Computed properties of Ba2Rh2Si3Ge3 (C2)

This crystal was built from BaRhGe3 (I4mm) by replacing 50% of the Ge by Si in an ordered pattern.

r2SCAN: meta-GGA DFT (our DFT code), gave the structure
HSE06: hybrid DFT (our DFT code), relaxed for itself
PBEsol: plane-wave DFT (our DFT code), relaxed for itself

Computing times, on virtual CPUs of a shared AMD EPYC server
Method | k-points | One run
r2SCAN (our DFT code) | 6×6×5 | 2.8 min on 1 CPU
PBEsol (our DFT code) | 6×6×5 | 91 s on 1 CPU
LAK (VASP) | 6×6×5 | not given
HSE06 (our DFT code) | 6×6×5 | 2.5 min on 6 CPUs
One run is the wall time to compute the 10-atom cell from scratch, at fixed geometry with those k-points, plus any analysis of its bands, orbitals and charges, which differs between methods.

HSE06 tends to make a metal's bands too wide and its moments too large, so a GGA is often nearer to measurement. The density of states is a broadened average over interpolated bands, and can be 20% or more from the value at the Fermi level itself.

Property | r2SCAN | HSE06 | PBEsol
Formation energy (eV/atom) | −0.573 | −0.613 | −0.629
Volume per atom (Å³) | 20.32 | 20.03 | 19.72
Bulk modulus (GPa) | n/a | n/a | 94
Density of states within 0.4 eV of E_F (states/eV per atom) | 0.41 | 0.34 | 0.42
Shear modulus (GPa) | n/a | n/a | 48
Debye temperature from elasticity (K) | n/a | n/a | 331

It has no band gap in r2SCAN. It has none in HSE06 either.

At 0 K, r2SCAN finds no imaginary vibration at the zone centre. Its r2SCAN energy of mixing from BaRhGe3 and BaRhSi3 in the I4mm structure is −5 meV/atom.

{"space_group": "C2 (No. 5)", "abc_angstrom": [6.255, 10.374, 6.265], "angles": [90, 91, 90], "sites": [["Ge", "4c", 0.2478, 0.6519, 0.2441], ["Si", "2b", 0, 0.5017, 0.5], ["Si", "2a", 0, 0.0022, 0], ["Ge", "2b", 0, 0.004, 0.5], ["Si", "2a", 0, 0.5018, 0], ["Rh", "4c", 0.2431, 0.405, 0.7566], ["Ba", "4c", 0.2505, 0.2498, 0.2524]]}